Relaxed structures: TiS2

In TiS2, one Ti atom in 8 was replaced by As, Sr or Re. All runs used one cell of 24 atoms, in which the atoms and the lattice relaxed.

TiS2 (I41/amd), relaxed in r2SCANh (our DFT code):
{"group": "I4_1/amd", "origin": 2, "cell": {"a": 6.951, "c": 9.825}, "sites": [["S", "16h", 0, 0.0067, 0.2533], ["Ti", "8d", 0, 0, 0.5]]}

As substituting for Ti in TiS2 (I41/amd), 1 in 8, relaxed in r2SCAN (our DFT code):
{"group": "P2/m", "cell": {"a": 7.008, "b": 6.93, "c": 9.836, "beta": 90.85}, "sites": [["As", "1a", 0, 0, 0], ["S", "2m", 0.0135, 0, 0.7507], ["S", "2m", 0.4989, 0, 0.752], ["S", "2n", 0.0124, 0.5, 0.7457], ["S", "2n", 0.4988, 0.5, 0.7469], ["S", "4o", 0.2501, 0.2559, 0.5004], ["S", "4o", 0.2522, 0.2437, 0.9945], ["Ti", "1d", 0.5, 0, 0], ["Ti", "1f", 0, 0.5, 0.5], ["Ti", "1h", 0.5, 0.5, 0.5], ["Ti", "4o", 0.257, 0.2495, 0.746]]}

As substituting for Ti in TiS2 (I41/amd), 1 in 8, relaxed in PBEsol (our DFT code):
{"group": "P2/m", "cell": {"a": 6.95, "b": 6.726, "c": 9.708, "beta": 91.69}, "sites": [["As", "1a", 0, 0, 0], ["S", "2m", 0.0127, 0, 0.7454], ["S", "2m", 0.4941, 0, 0.2486], ["S", "2n", 0.0108, 0.5, 0.7474], ["S", "2n", 0.4933, 0.5, 0.2526], ["S", "4o", 0.2496, 0.2507, 0.4978], ["S", "4o", 0.2562, 0.253, 0.9938], ["Ti", "1d", 0.5, 0, 0], ["Ti", "1f", 0, 0.5, 0.5], ["Ti", "1h", 0.5, 0.5, 0.5], ["Ti", "4o", 0.2589, 0.2491, 0.7474]]}

As substituting for Ti in TiS2 (I41/amd), 1 in 8, relaxed in vdW-DF3-opt1 (Quantum ESPRESSO):
{"group": "P2/m", "cell": {"a": 6.934, "b": 6.782, "c": 9.754, "beta": 91.37}, "sites": [["As", "1a", 0, 0, 0], ["S", "2m", 0.012, 0, 0.7442], ["S", "2m", 0.4934, 0, 0.2483], ["S", "2n", 0.0093, 0.5, 0.7476], ["S", "2n", 0.4927, 0.5, 0.2529], ["S", "4o", 0.2498, 0.2506, 0.4985], ["S", "4o", 0.2573, 0.2545, 0.994], ["Ti", "1d", 0.5, 0, 0], ["Ti", "1f", 0, 0.5, 0.5], ["Ti", "1h", 0.5, 0.5, 0.5], ["Ti", "4o", 0.2581, 0.2489, 0.7483]]}

As substituting for Ti in TiS2 (I41/amd), 1 in 8, relaxed in r2SCAN+rVV10 (our DFT code):
{"group": "P2/m", "cell": {"a": 6.964, "b": 6.887, "c": 9.764, "beta": 90.8}, "sites": [["As", "1a", 0, 0, 0], ["S", "2m", 0.0112, 0, 0.7494], ["S", "2m", 0.4992, 0, 0.2492], ["S", "2n", 0.0101, 0.5, 0.7471], ["S", "2n", 0.4992, 0.5, 0.2519], ["S", "4o", 0.2501, 0.2538, 0.499], ["S", "4o", 0.2521, 0.2458, 0.9957], ["Ti", "1d", 0.5, 0, 0], ["Ti", "1f", 0, 0.5, 0.5], ["Ti", "1h", 0.5, 0.5, 0.5], ["Ti", "4o", 0.2568, 0.2496, 0.746]]}

As substituting for Ti in TiS2 (I41/amd), 1 in 8, relaxed in HSE06 (our DFT code):
{"group": "P2/m", "cell": {"a": 6.988, "b": 6.912, "c": 9.837, "beta": 90.57}, "sites": [["As", "1a", 0, 0, 0], ["S", "2m", 0.0134, 0, 0.7507], ["S", "2m", 0.4972, 0, 0.7515], ["S", "2n", 0.0125, 0.5, 0.7449], ["S", "2n", 0.4963, 0.5, 0.7467], ["S", "4o", 0.2506, 0.2568, 0.5006], ["S", "4o", 0.2522, 0.24, 0.9946], ["Ti", "1d", 0.5, 0, 0], ["Ti", "1f", 0, 0.5, 0.5], ["Ti", "1h", 0.5, 0.5, 0.5], ["Ti", "4o", 0.2559, 0.2485, 0.7446]]}

Sr substituting for Ti in TiS2 (I41/amd), 1 in 8, spin-polarized, relaxed in r2SCAN (our DFT code):
{"group": "P2/m", "cell": {"a": 7.323, "b": 6.886, "c": 10.382, "beta": 96.77}, "sites": [["S", "2m", 0.0545, 0, 0.7187], ["S", "2m", 0.4796, 0, 0.2355], ["S", "2n", 0.0447, 0.5, 0.7332], ["S", "2n", 0.4819, 0.5, 0.2668], ["S", "4o", 0.2497, 0.2623, 0.4983], ["S", "4o", 0.289, 0.2662, 0.965], ["Sr", "1a", 0, 0, 0], ["Ti", "1d", 0.5, 0, 0], ["Ti", "1f", 0, 0.5, 0.5], ["Ti", "1h", 0.5, 0.5, 0.5], ["Ti", "4o", 0.2805, 0.2463, 0.7365]]}

Sr substituting for Ti in TiS2 (I41/amd), 1 in 8, spin-polarized, relaxed in PBEsol (our DFT code):
{"group": "P2/m", "cell": {"a": 7.21, "b": 6.721, "c": 10.209, "beta": 96.89}, "sites": [["S", "2m", 0.0486, 0, 0.717], ["S", "2m", 0.4754, 0, 0.2361], ["S", "2n", 0.0407, 0.5, 0.7354], ["S", "2n", 0.4775, 0.5, 0.2641], ["S", "4o", 0.249, 0.2571, 0.4955], ["S", "4o", 0.2886, 0.2732, 0.9663], ["Sr", "1a", 0, 0, 0], ["Ti", "1d", 0.5, 0, 0], ["Ti", "1f", 0, 0.5, 0.5], ["Ti", "1h", 0.5, 0.5, 0.5], ["Ti", "4o", 0.28, 0.2464, 0.735]]}

Sr substituting for Ti in TiS2 (I41/amd), 1 in 8, spin-polarized, relaxed in r2SCAN+rVV10 (our DFT code):
{"group": "P2/m", "cell": {"a": 7.259, "b": 6.838, "c": 10.288, "beta": 96.47}, "sites": [["S", "2m", 0.05, 0, 0.7184], ["S", "2m", 0.4786, 0, 0.237], ["S", "2n", 0.0403, 0.5, 0.735], ["S", "2n", 0.4806, 0.5, 0.265], ["S", "4o", 0.2498, 0.2597, 0.4973], ["S", "4o", 0.2884, 0.2691, 0.9673], ["Sr", "1a", 0, 0, 0], ["Ti", "1d", 0.5, 0, 0], ["Ti", "1f", 0, 0.5, 0.5], ["Ti", "1h", 0.5, 0.5, 0.5], ["Ti", "4o", 0.2788, 0.2464, 0.7369]]}

Re substituting for Ti in TiS2 (I41/amd), 1 in 8, spin-polarized, relaxed in r2SCAN (our DFT code):
{"group": "P2/m", "cell": {"a": 6.88, "b": 6.951, "c": 9.793, "beta": 90.68}, "sites": [["Re", "1c", 0, 0, 0.5], ["S", "2m", 0.0009, 0, 0.2536], ["S", "2m", 0.4917, 0, 0.7465], ["S", "2n", 0.0001, 0.5, 0.2488], ["S", "2n", 0.4923, 0.5, 0.7523], ["S", "4o", 0.247, 0.2458, 0.5007], ["S", "4o", 0.2498, 0.255, 0.9964], ["Ti", "1b", 0, 0.5, 0], ["Ti", "1e", 0.5, 0.5, 0], ["Ti", "1g", 0.5, 0, 0.5], ["Ti", "4o", 0.2458, 0.2502, 0.7486]]}

Re substituting for Ti in TiS2 (I41/amd), 1 in 8, spin-polarized, relaxed in PBEsol (our DFT code) (doubtful):
{"group": "P2/m", "cell": {"a": 6.689, "b": 6.809, "c": 9.506, "beta": 91.83}, "sites": [["Re", "1c", 0, 0, 0.5], ["S", "2m", 0.0102, 0, 0.248], ["S", "2m", 0.4964, 0, 0.7511], ["S", "2n", 0.0118, 0.5, 0.2549], ["S", "2n", 0.4954, 0.5, 0.748], ["S", "4o", 0.2476, 0.2524, 0.4923], ["S", "4o", 0.2494, 0.2485, 0.9982], ["Ti", "1b", 0, 0.5, 0], ["Ti", "1e", 0.5, 0.5, 0], ["Ti", "1g", 0.5, 0, 0.5], ["Ti", "4o", 0.2397, 0.2477, 0.7422]]}

Re substituting for Ti in TiS2 (I41/amd), 1 in 8, spin-polarized, relaxed in r2SCAN+rVV10 (our DFT code):
{"group": "P2/m", "cell": {"a": 6.863, "b": 6.912, "c": 9.687, "beta": 90.78}, "sites": [["Re", "1c", 0, 0, 0.5], ["S", "2m", 0.0024, 0, 0.2515], ["S", "2m", 0.493, 0, 0.7485], ["S", "2n", 0.0015, 0.5, 0.2505], ["S", "2n", 0.4932, 0.5, 0.7503], ["S", "4o", 0.2481, 0.2476, 0.4977], ["S", "4o", 0.2499, 0.2536, 0.9977], ["Ti", "1b", 0, 0.5, 0], ["Ti", "1e", 0.5, 0.5, 0], ["Ti", "1g", 0.5, 0, 0.5], ["Ti", "4o", 0.2452, 0.25, 0.7468]]}
